Relaxed structures: SnGe3Si2N8

In SnGe3Si2N8, one Si atom in 4 (site 1 of 2) was replaced by Ga, In or Sb. All runs used one cell of 28 atoms, in which the atoms and the lattice relaxed.

SnGe3Si2N8 (Pm), relaxed in PBEsol (VASP):
{"group": "Pm", "cell": {"a": 7.868, "b": 3.076, "c": 7.986, "beta": 117.79}, "sites": [["Ge", "1a", 0.1526, 0, 0.7526], ["Ge", "1a", 0.251, 0, 0.4284], ["Ge", "1b", 0.8415, 0.5, 0.2287], ["N", "1a", 0.2653, 0, 0.0071], ["N", "1a", 0.3463, 0, 0.6863], ["N", "1a", 0.7011, 0, 0.6712], ["N", "1a", 0.9853, 0, 0.2892], ["N", "1b", 0.0081, 0.5, 0.674], ["N", "1b", 0.3374, 0.5, 0.3756], ["N", "1b", 0.6622, 0.5, 0.9638], ["N", "1b", 0.6875, 0.5, 0.3458], ["Si", "1a", 0.5955, 0, 0.8261], ["Si", "1b", 0.7592, 0.5, 0.5891], ["Sn", "1b", 0.4069, 0.5, 0.1621]]}

Ga substituting for Si (site 1 of 2) in SnGe3Si2N8 (Pm), 1 in 4, spin-polarized, relaxed in PBEsol (VASP):
28
Lattice="0 -6.1888 0 7.976 0 0.0489 -3.9472 3.0944 7.0874" pbc="T T T"
N 2.15 -4.622 0.045
N 2.15 -1.566 0.045
Sn 2.584 -3.094 1.2
Sn 2.538 0 1.151
Ge 5.777 0 1.648
Ge 5.774 -3.094 1.667
N 6.663 -4.641 2.13
N 6.663 -1.547 2.13
N 4.104 0 2.375
N 4.103 -3.094 2.532
N 1.115 -3.094 2.585
N 1.145 0 2.629
Ge 0.283 -4.64 3.039
Ge 0.283 -1.549 3.039
Si 3.745 -3.094 4.302
Ga 3.703 0 4.25
N -2.434 0 4.714
N -2.554 -3.094 4.798
N 2.913 -1.653 4.851
N 0.087 -1.574 4.87
N 0.087 1.574 4.87
N 2.913 1.653 4.851
Ge -1.698 -1.539 5.332
Ge -1.698 1.539 5.332
Si 1.518 -1.577 5.897
Si 1.518 1.577 5.897
N 1.473 -3.094 6.875
N 1.496 0 6.857

In substituting for Si (site 1 of 2) in SnGe3Si2N8 (Pm), 1 in 4, spin-polarized, relaxed in PBEsol (VASP):
28
Lattice="0 -6.2504 0 8.0314 0 -0.0406 -4.0549 3.1252 7.1785" pbc="T T T"
N 2.173 -4.635 -0.008
N 2.173 -1.616 -0.008
Sn 2.443 0 1.062
Sn 2.568 -3.125 1.204
Ge 5.769 -3.125 1.639
Ge 5.788 0 1.585
N 6.662 -4.689 2.088
N 6.662 -1.561 2.088
N 4.082 0 2.192
N 4.09 -3.125 2.55
N 1.056 -3.125 2.55
N 1.128 0 2.633
Ge 0.249 -4.682 3.057
Ge 0.249 -1.568 3.057
In 3.612 0 4.204
Si 3.739 -3.125 4.35
N -2.36 0 4.689
N -2.594 -3.125 4.88
N 2.854 -1.763 4.938
N 0.066 -1.608 4.891
N 0.066 1.608 4.891
N 2.854 1.763 4.938
Ge -1.711 -1.551 5.369
Ge -1.711 1.551 5.369
Si 1.462 -1.619 5.953
Si 1.462 1.619 5.953
N 1.402 -3.125 6.919
N 1.437 0 6.898

Sb substituting for Si (site 1 of 2) in SnGe3Si2N8 (Pm), 1 in 4, relaxed in PBEsol (VASP):
28
Lattice="0 -6.2952 0 7.974 0 -0.0244 -4.0144 3.1476 7.1579" pbc="T T T"
Sn 2.448 0 1.02
Sn 2.576 -3.148 1.207
Ge 5.776 0 1.6
Ge 5.744 -3.148 1.658
N 6.646 -4.724 2.072
N 6.646 -1.571 2.072
N 4.063 0 2.202
N 1.099 -3.148 2.594
N 4.081 -3.148 2.565
N 1.159 0 2.628
Ge 0.269 -4.713 3.041
Ge 0.269 -1.583 3.041
Sb 3.513 0 4.153
Si 3.751 -3.148 4.324
N -2.456 0 4.677
N -2.543 -3.148 4.855
N 0.063 -1.578 4.873
N 0.063 1.578 4.873
N 2.882 -1.812 4.999
N 2.882 1.812 4.999
Ge -1.711 -1.555 5.346
Ge -1.711 1.555 5.346
Si 1.427 -1.626 5.964
Si 1.427 1.626 5.964
N 1.354 -3.148 6.918
N 1.422 0 6.897
N -1.865 -1.508 7.148
N -1.865 1.508 7.148
